Orthorhombic ZnHg3SSeTe2 from first principles

ZnHg3SSeTe2 was built from Cd4SSeTe2 (P-4m2; itself made from Cd2SeTe by substitution) by replacing Cd by Zn, then replacing 75% of the Zn by Hg in an ordered pattern.

Method
r2SCAN: meta-GGA DFT (VASP), gave the structure
HSE06: hybrid DFT (VASP), at the r2SCAN geometry
PBEsol: plane-wave DFT (VASP), relaxed for itself

Computing times, on virtual CPUs of a shared Intel Xeon server
Method | k-points | One run
r2SCAN (VASP) | 5×5×5 | 4.2 min on 16 CPUs
PBEsol (VASP) | 5×5×5 | 3.7 min on 4 CPUs
HSE06 (VASP) | 3×3×3 | 11 min on 16 CPUs
One run is the wall time to compute the 16-atom cell from scratch, at fixed geometry with those k-points, plus any analysis of its bands, orbitals and charges, which differs between methods.

Spin-orbit coupling is left out of the properties listed below, though the crystal holds Hg and Te. The formation energy's elemental references include the S8 molecule.

Properties
Method | Band gap (eV) | Formation energy (eV/atom) | Volume per atom (Å³)
r2SCAN | 0.03 | −0.309 | 29.72
HSE06 | 0.42 | n/a | n/a
PBEsol | 0.00 | −0.237 | 28.99

The r2SCAN gap is so narrow that the bands may be crossed or inverted.

Stability
At 0 K, the machine-learned potential PET-OMat-S finds a vibration that is very soft or unstable. Its r2SCAN energy of mixing from Zn4SSeTe2 and Hg4SSeTe2 in the P-4m2 structure is +3 meV/atom.

Structure
The crystal is orthorhombic (Fmm2). Its primitive cell in extended XYZ format, in Å:
16
Lattice="-4.3827 4.4229 0 -4.3827 -4.4229 0 4.3827 0 12.2643" pbc="T T T"
S -6.434 2.211 0.059
S -2.331 2.211 0.059
Se -2.128 -2.211 6.201
Se -2.255 2.211 6.201
Hg -6.574 0 4.665
Hg -2.191 0 4.665
Hg -4.383 -2.211 1.516
Hg 2.191 0 10.945
Hg -2.191 0 10.945
Hg 0 2.211 7.826
Zn -4.383 2.211 1.18
Zn 0 -2.211 7.435
Te 0 -0.171 2.898
Te -4.383 0.171 2.898
Te 0 -0.199 9.178
Te -4.383 0.199 9.178